Relaxed structures: TlGaBi2

Hydrostatic pressure was applied to TlGaBi2. The atoms and the lattice relaxed at each pressure.

TlGaBi2 (P4/mmm), at 1.5 GPa, relaxed in PBE (VASP):
{"group": "P4/mmm", "cell": {"a": 4.79, "c": 4.983}, "sites": [["Bi", "2e", 0, 0.5, 0.5], ["Ga", "1a", 0, 0, 0], ["Tl", "1c", 0.5, 0.5, 0]]}

TlGaBi2 (P4/mmm), at 3 GPa, relaxed in PBE (VASP):
{"group": "P4/mmm", "cell": {"a": 4.751, "c": 4.915}, "sites": [["Bi", "2e", 0, 0.5, 0.5], ["Ga", "1a", 0, 0, 0], ["Tl", "1c", 0.5, 0.5, 0]]}

TlGaBi2 (P4/mmm), at 6 GPa, relaxed in PBE (VASP):
{"group": "P4/mmm", "cell": {"a": 4.686, "c": 4.804}, "sites": [["Bi", "2e", 0, 0.5, 0.5], ["Ga", "1a", 0, 0, 0], ["Tl", "1c", 0.5, 0.5, 0]]}
